Relaxed structures: NbRu2Ni

In NbRu2Ni, every Nb atom was replaced by Ti or Mo. Each began in the structure of NbRu2Ni, and the atoms and the lattice relaxed within its symmetry.

NbRu2Ni (P4/mmm), relaxed in BEEF-vdW (VASP):
{"group": "P4/mmm", "cell": {"a": 3.87, "c": 3.761}, "sites": [["Nb", "1a", 0, 0, 0], ["Ni", "1c", 0.5, 0.5, 0], ["Ru", "2e", 0, 0.5, 0.5]]}

TiRu2Ni (P4/mmm), relaxed in BEEF-vdW (VASP):
{"group": "P4/mmm", "cell": {"a": 3.813, "c": 3.722}, "sites": [["Ni", "1c", 0.5, 0.5, 0], ["Ru", "2e", 0, 0.5, 0.5], ["Ti", "1a", 0, 0, 0]]}

MoRu2Ni (P4/mmm), relaxed in BEEF-vdW (VASP):
{"group": "P4/mmm", "cell": {"a": 3.843, "c": 3.693}, "sites": [["Mo", "1a", 0, 0, 0], ["Ni", "1c", 0.5, 0.5, 0], ["Ru", "2e", 0, 0.5, 0.5]]}

MoRu2Ni (P4/mmm), held on the lattice of NbRu2Ni, spin-polarized, relaxed in r2SCAN (VASP):
{"group": "P4/mmm", "cell": {"a": 3.838, "c": 3.723}, "sites": [["Mo", "1a", 0, 0, 0], ["Ni", "1c", 0.5, 0.5, 0], ["Ru", "2e", 0, 0.5, 0.5]]}

MoRu2Ni (P4/mmm), held on the lattice of NbRu2Ni, spin-polarized, relaxed in PBEsol (Quantum ESPRESSO):
{"group": "P4/mmm", "cell": {"a": 3.809, "c": 3.713}, "sites": [["Mo", "1a", 0, 0, 0], ["Ni", "1c", 0.5, 0.5, 0], ["Ru", "2e", 0, 0.5, 0.5]]}

MoRu2Ni (P4/mmm), held on the lattice of NbRu2Ni, spin-polarized, relaxed in BEEF-vdW (VASP):
{"group": "P4/mmm", "cell": {"a": 3.87, "c": 3.761}, "sites": [["Mo", "1a", 0, 0, 0], ["Ni", "1c", 0.5, 0.5, 0], ["Ru", "2e", 0, 0.5, 0.5]]}
